Relaxed structures: Pb2TiNbO6

In Pb2TiNbO6, every Ti atom was replaced by Al or Sc. Each began in the structure of Pb2TiNbO6, and the atoms and the lattice relaxed within its symmetry.

Pb2AlNbO6 (Pmm2), held on the lattice of Pb2TiNbO6, relaxed in PBEsol (Quantum ESPRESSO):
{"group": "Pmm2", "cell": {"a": 3.987, "b": 7.965, "c": 3.987}, "sites": [["Al", "1d", 0.5, 0.5, 0.4536], ["Nb", "1c", 0.5, 0, 0.4465], ["O", "1a", 0, 0, 0.4914], ["O", "1b", 0, 0.5, 0.4801], ["O", "1c", 0.5, 0, 0.9764], ["O", "1d", 0.5, 0.5, 0.97], ["O", "2h", 0.5, 0.2515, 0.481], ["Pb", "2g", 0, 0.2836, 0.9199]]}
